Crystal record: HfTi2MoN4 (P4/mmm)

The starting structure is that of HfTiN2 (P4/mmm), with 1/2 of the Hf replaced by Mo in one ordered arrangement.

The geometry is from PBEsol (Quantum ESPRESSO, 50 Ry cutoff) under symmetry constraints. Values from the machine-learned potential MACE-MPA-0 follow a separate relaxation.

Computing times, on virtual CPUs of a shared server
Method | k-points | One run
PBEsol (Quantum ESPRESSO) | 13×13×5 | 2.1 min on 6 CPUs
r2SCAN (VASP) | 13×13×5 | not given
MACE-MPA-0 | n/a | under 1 s on 1 CPU
One run is the wall time to compute the 8-atom cell from scratch, at fixed geometry with those k-points, plus any analysis of its bands, orbitals and charges, which differs between methods.

A machine-learned potential finds that this structure, once disturbed, distorts and gains at least 29 meV per atom. The density of states is a broadened average over interpolated bands, and can be 20% or more from the value at the Fermi level itself.

The crystal is tetragonal (P4/mmm). Its primitive cell in extended XYZ format, in Å:
8
Lattice="3.0544 0 0 0 3.0544 0 0 0 8.631" pbc="T T T"
N 0 0 2.172
N 1.527 1.527 0
N 0 0 6.459
N 1.527 1.527 4.315
Ti 1.527 1.527 2.284
Ti 1.527 1.527 6.347
Mo 0 0 4.315
Hf 0 0 0

Formation energy (eV/atom): PBEsol gives −1.532, MACE-MPA-0 gives −1.411
Volume per atom (Å³): PBEsol gives 10.07, MACE-MPA-0 gives 10.43
Bulk modulus (GPa): MACE-MPA-0 gives 254
Density of states at E_F (states/eV per atom): PBEsol gives 0.49

It has no band gap in PBEsol, and the states at the Fermi level are mainly Ti d and Mo d.

At 0 K, MACE-MPA-0 finds it unstable, with imaginary vibration in a supercell of 32 atoms (down to 137i cm⁻¹).